Relaxed structures: Sn3Ge3Si4

One point defect at a time was put into Sn3Ge3Si4: Sn-on-Ge antisite (next to 1 Si and 3 Sn); Sn vacancy (next to 3 Ge and 1 Si); Sn vacancy (next to 4 Si). The perfect cell has 30 atoms. Its lattice was held, and the atoms relaxed.

Sn3Ge3Si4 (Cm), relaxed in PBEsol (VASP):
{"group": "Cm", "cell": {"a": 7.156, "b": 4.132, "c": 17.04, "beta": 98.05}, "sites": [["Ge", "2a", 0.2487, 0.5, 0.2458], ["Ge", "2a", 0.354, 0, 0.0616], ["Ge", "2a", 0.4028, 0.5, 0.7087], ["Si", "2a", 0.096, 0, 0.2881], ["Si", "2a", 0.2012, 0.5, 0.1033], ["Si", "2a", 0.4496, 0.5, 0.8497], ["Si", "2a", 0.4991, 0, 0.4968], ["Sn", "2a", 0.0499, 0.5, 0.6496], ["Sn", "2a", 0.1474, 0, 0.4418], ["Sn", "2a", 0.3013, 0, 0.9046]]}

A neutral Sn-on-Ge antisite (next to 1 Si and 3 Sn) in Sn3Ge3Si4 (Cm), 30-atom cell, relaxed in PBEsol (VASP):
30
Lattice="0 -7.1562 0 -6.1974 3.5781 0 2.0658 -1.1927 -16.8723" pbc="T T T"
Ge -2.063 -5.949 -15.808
Ge -4.143 -2.395 -15.808
Ge 0.012 -2.392 -15.807
Si -2.065 -3.571 -15.115
Si -4.125 -0.004 -15.125
Si -0.006 -0.004 -15.115
Ge -2.065 -3.573 -12.718
Ge -4.126 -0.003 -12.734
Ge -0.004 -0.003 -12.718
Si 0.005 -4.767 -12.031
Si -2.072 -1.189 -12.017
Si -4.132 2.379 -12.031
Sn 0.008 -4.767 -9.448
Sn -2.074 -1.188 -9.438
Sn -4.131 2.376 -9.448
Si -2.052 -5.954 -8.532
Si -4.133 -2.402 -8.532
Si -0.011 -2.379 -8.532
Sn -1.97 -5.908 -5.972
Sn -4.132 -2.496 -5.972
Sn -0.091 -2.333 -5.973
Ge -2.065 -3.577 -4.912
Sn -4.13 -0.001 -4.897
Ge 0 -0.001 -4.912
Si -2.067 -3.576 -2.532
Si -0.003 0 -2.532
Si -4.135 0.002 -2.369
Sn -0.028 -4.786 -1.571
Sn -4.133 -4.739 -1.571
Sn -2.044 -1.205 -1.57

A neutral Sn vacancy (next to 3 Ge and 1 Si) in Sn3Ge3Si4 (Cm), 30-atom cell, spin-polarized, relaxed in PBEsol (VASP):
29
Lattice="0 -7.1562 0 -6.1974 3.5781 0 2.0658 -1.1927 -16.8723" pbc="T T T"
Ge -4.121 -2.375 -15.889
Ge -0.004 -2.4 -15.889
Ge -2.078 1.2 -15.874
Si -2.065 -3.572 -15.118
Si -4.137 -0.004 -15.118
Si 0.003 -0.002 -15.149
Ge -2.069 -3.57 -12.666
Ge -4.14 -0.001 -12.666
Ge 0.002 -0.001 -12.687
Si -0.02 -4.783 -11.915
Si -2.065 -1.169 -11.915
Si -4.12 2.379 -11.918
Sn -0.115 -4.826 -9.255
Sn -2.076 -1.066 -9.255
Sn -4.042 2.333 -9.272
Si -4.138 -2.383 -8.405
Si -0.005 -2.381 -8.405
Si -2.086 1.205 -7.922
Sn -4.124 -2.383 -5.776
Sn 0.002 -2.393 -5.776
Ge -2.055 -4.207 -5.191
Ge -3.582 0.305 -5.191
Ge -0.502 0.29 -5.15
Si -2.067 -3.615 -2.765
Si -4.1 0.02 -2.765
Si -0.022 0.013 -2.733
Sn 0.012 -4.764 -1.725
Sn -2.066 -1.206 -1.725
Sn -4.128 2.383 -1.714

A neutral Sn vacancy (next to 4 Si) in Sn3Ge3Si4 (Cm), 30-atom cell, relaxed in PBEsol (VASP):
29
Lattice="0 -7.1562 0 -6.1974 3.5781 0 2.0658 -1.1927 -16.8723" pbc="T T T"
Ge -2.132 1.157 -15.768
Ge -4.206 -2.437 -15.735
Ge -0.095 -2.416 -15.735
Si -2.146 -3.626 -14.973
Si -4.202 -0.033 -15
Si -0.071 -0.036 -14.974
Ge -2.124 -3.625 -12.514
Ge -4.173 -0.033 -12.535
Ge -0.04 -0.035 -12.514
Si -0.041 -4.789 -11.791
Si -2.095 -1.24 -11.781
Si -4.192 2.335 -11.689
Si -4.106 2.363 -9.272
Sn -0.018 -4.856 -9.155
Sn -2.125 -1.219 -9.134
Si -4.153 -2.633 -8.359
Si -2.251 1.252 -8.356
Sn 0.171 -2.335 -7.825
Sn -4.202 -2.599 -5.716
Sn -2.251 1.277 -5.709
Ge -0.274 -0.542 -5.055
Ge -4.703 0.072 -5.11
Ge -1.576 -3.255 -4.967
Si -2.156 -3.599 -2.585
Si -0.147 -0.066 -2.614
Si -4.301 -0.033 -2.642
Sn -0.122 -4.816 -1.574
Sn -2.211 -1.222 -1.58
Sn -4.259 2.344 -1.626
